Crystal record: HfSn2S2Te4 (Cm)

This crystal was derived from HfSn2S2Se4 (Cm; itself made from SnSe2 by substitution) by replacing Se by Te.

How was it computed?
We optimised the atoms and lattice with plane-wave rev-vdW-DF2 in VASP, keeping the symmetry. We then ran r2SCAN+D3(BJ) (VASP) and mTASK (VASP) on the result.

Computing times, on virtual CPUs of a shared Intel Xeon server
Method | k-points | One run
rev-vdW-DF2 (VASP) | 9×9×4 | 1.8 min on 8 CPUs
r2SCAN+D3(BJ) (VASP) | 9×9×4 | 2.3 min on 8 CPUs
mTASK (VASP) | 9×9×4 | 13 min on 8 CPUs
HSE06+D3(BJ) (VASP) | 5×5×2 | 21 min on 16 CPUs
One run is the wall time to compute the 9-atom cell from scratch, at fixed geometry with those k-points, plus any analysis of its bands, orbitals and charges, which differs between methods.

The formation energy's elemental references include the S8 molecule. mTASK is a more strongly nonlocal form of the meta-GGA TASK, made for the gaps of low-dimensional materials. The density of states is a broadened average over interpolated bands, and can be 20% or more from the value at the Fermi level itself.

Where are the atoms?
The crystal is monoclinic (Cm). Its primitive cell in JSON:
{"lattice_angstrom": [[-3.8843, 0.0, 0.0], [1.9422, -1.6274, 6.6166], [0.0, 10.0848, 0.3485]], "species": ["S", "S", "Te", "Te", "Te", "Te", "Sn", "Sn", "Hf"], "fractional": [[0.5229, 0.0458, 0.7962], [0.8026, 0.6053, 0.8361], [0.2218, 0.4435, 0.1243], [0.439, 0.8781, 0.1968], [0.8766, 0.7532, 0.49], [0.1321, 0.2642, 0.5452], [0.9931, 0.9862, 0.9755], [0.6673, 0.3347, 0.3375], [0.3445, 0.689, 0.6984]]}

What does the calculation predict?
Property | Method and value
Formation energy (eV/atom) | rev-vdW-DF2 gives −0.524
Volume per atom (Å³) | rev-vdW-DF2 gives 29.04
Density of states within 0.4 eV of E_F (states/eV per atom) | rev-vdW-DF2 gives 0.45, r2SCAN+D3(BJ) gives 0.41, mTASK gives 0.36

It has no band gap in rev-vdW-DF2, and the states at the Fermi level are mainly Te p.